Relaxed structures: Y2HfN3

One point defect at a time was put into Y2HfN3: N vacancy (next to 4 Hf and 2 Y); Hf-on-Y antisite; Hf vacancy. The perfect cell has 30 atoms. Its lattice was held, and the atoms relaxed.

Y2HfN3 (I4/mmm), relaxed in PBEsol:
{"group": "I4/mmm", "cell": {"a": 3.345, "c": 14.135}, "sites": [["Hf", "2a", 0, 0, 0], ["N", "2b", 0, 0, 0.5], ["N", "4e", 0, 0, 0.1577], ["Y", "4e", 0, 0, 0.335]]}

A neutral N vacancy (next to 4 Hf and 2 Y) in Y2HfN3 (I4/mmm), 30-atom cell, relaxed in r2SCAN:
{"group": "I4/m", "cell": {"a": 7.538, "c": 14.23}, "sites": [["Hf", "2a", 0, 0, 0], ["Hf", "8h", 0.1114, 0.6825, 0.5], ["N", "4e", 0, 0, 0.1605], ["N", "8h", 0.0958, 0.7017, 0], ["N", "16i", 0.1006, 0.6998, 0.3433], ["Y", "4e", 0, 0, 0.3381], ["Y", "16i", 0.1016, 0.7001, 0.166]]}

A neutral N vacancy (next to 4 Hf and 2 Y) in Y2HfN3 (I4/mmm), 30-atom cell, relaxed in PBEsol:
{"group": "I4/m", "cell": {"a": 7.48, "c": 14.135}, "sites": [["Hf", "2a", 0, 0, 0], ["Hf", "8h", 0.1112, 0.6825, 0.5], ["N", "4e", 0, 0, 0.1611], ["N", "8h", 0.0967, 0.701, 0], ["N", "16i", 0.1003, 0.7002, 0.3431], ["Y", "4e", 0, 0, 0.3363], ["Y", "16i", 0.1016, 0.6999, 0.1662]]}

A neutral Hf-on-Y antisite in Y2HfN3 (I4/mmm), 30-atom cell, relaxed in r2SCAN:
{"group": "I4", "cell": {"a": 7.538, "c": 14.23}, "sites": [["Hf", "2a", 0, 0, 0.2011], ["Hf", "2a", 0, 0, 0.8622], ["Hf", "8c", 0.1009, 0.6994, 0.6996], ["N", "2a", 0, 0, 0.0333], ["N", "2a", 0, 0, 0.357], ["N", "2a", 0, 0, 0.7052], ["N", "8c", 0.0967, 0.7137, 0.8583], ["N", "8c", 0.0991, 0.7, 0.2003], ["N", "8c", 0.0995, 0.7001, 0.543], ["Y", "2a", 0, 0, 0.5365], ["Y", "8c", 0.0991, 0.6989, 0.3656], ["Y", "8c", 0.0995, 0.7017, 0.0344]]}

A neutral Hf-on-Y antisite in Y2HfN3 (I4/mmm), 30-atom cell, relaxed in PBEsol:
{"group": "I4", "cell": {"a": 7.48, "c": 14.135}, "sites": [["Hf", "2a", 0, 0, 0.2007], ["Hf", "2a", 0, 0, 0.863], ["Hf", "8c", 0.1007, 0.6997, 0.6997], ["N", "2a", 0, 0, 0.0331], ["N", "2a", 0, 0, 0.3573], ["N", "2a", 0, 0, 0.705], ["N", "8c", 0.0969, 0.7131, 0.8587], ["N", "8c", 0.0992, 0.7, 0.2003], ["N", "8c", 0.0995, 0.7001, 0.5426], ["Y", "2a", 0, 0, 0.5362], ["Y", "8c", 0.0988, 0.6989, 0.3657], ["Y", "8c", 0.0996, 0.7015, 0.0342]]}

A neutral Hf vacancy in Y2HfN3 (I4/mmm), 30-atom cell, relaxed in r2SCAN:
{"group": "I4/m", "cell": {"a": 7.538, "c": 14.23}, "sites": [["Hf", "8h", 0.0999, 0.6928, 0.5], ["N", "2b", 0, 0, 0.5], ["N", "4e", 0, 0, 0.1791], ["N", "8h", 0.1046, 0.6674, 0], ["N", "16i", 0.1039, 0.6978, 0.3444], ["Y", "4e", 0, 0, 0.3376], ["Y", "16i", 0.0974, 0.7066, 0.1624]]}

A neutral Hf vacancy in Y2HfN3 (I4/mmm), 30-atom cell, relaxed in PBEsol:
{"group": "I4/m", "cell": {"a": 7.48, "c": 14.135}, "sites": [["Hf", "8h", 0.1018, 0.6939, 0.5], ["N", "2b", 0, 0, 0.5], ["N", "4e", 0, 0, 0.1789], ["N", "8h", 0.1055, 0.6692, 0], ["N", "16i", 0.1036, 0.6978, 0.3438], ["Y", "4e", 0, 0, 0.3373], ["Y", "16i", 0.0976, 0.7059, 0.1627]]}
